Computed properties of Co2FeAl (Cmcm)

Co2FeAl was modelled from Co2FeAl (Cmmm; itself made from CoFe by substitution) by rearranging the Al and Fe atoms into a pattern of space group Cmcm.

Method
PBEsol: plane-wave DFT (Quantum ESPRESSO), gave the structure
PET-OMat-S: machine-learned potential, relaxed for itself

Computing times, on virtual CPUs of a shared server
Method | k-points | One run
PBEsol (Quantum ESPRESSO) | 6×5×6 | 4.9 min on 16 CPUs
PET-OMat-S | n/a | under 1 s on 1 CPU
One run is the wall time to compute the 16-atom cell from scratch, at fixed geometry with those k-points, plus any analysis of its bands, orbitals and charges, which differs between methods.

The spins were started parallel, and another order may lie lower.

Properties
Property | PBEsol | PET-OMat-S
Formation energy (eV/atom) | −0.308 | −0.337
Spin moment per atom (μB) | 1.24 | n/a
Volume per atom (Å³) | 11.15 | 11.57
Bulk modulus (GPa) | n/a | 182

It has no band gap in PBEsol, and the states at the Fermi level are mainly Co d and Fe d.

Experiment
The measured formation enthalpy is −0.2332 eV/atom at 298 K (Yin et al., 2013; on samples of about this composition whose sites are disordered; it is an enthalpy at finite temperature), while PBEsol gives −0.308 eV/atom.

Stability
At 0 K, PET-OMat-S finds no imaginary vibration at the zone centre. In PBEsol another ordering, of space group Cmmm, lies 3 meV/atom lower.

Structure
The crystal is orthorhombic (Cmcm). Its primitive cell in fractional coordinates:
a, b, c = 5.606, 5.638, 6.303 Å; α, β, γ = 90°, 63.6°, 90°
Al 0.8725 0 0.255
Al 0.8778 0.5 0.2443
Al 0.1251 0 0.7498
Al 0.6252 0.5 0.7495
Fe 0.1234 0.5 0.7531
Fe 0.3731 0 0.2538
Fe 0.3772 0.5 0.2455
Fe 0.6269 0 0.7462
Co 0.4946 0.2524 0.4991
Co 0.4946 0.7476 0.4991
Co 0.0063 0.2524 0.4991
Co 0.0063 0.7476 0.4991
Co 0.744 0.2476 0.0003
Co 0.744 0.7524 0.0003
Co 0.2557 0.2476 0.0003
Co 0.2557 0.7524 0.0003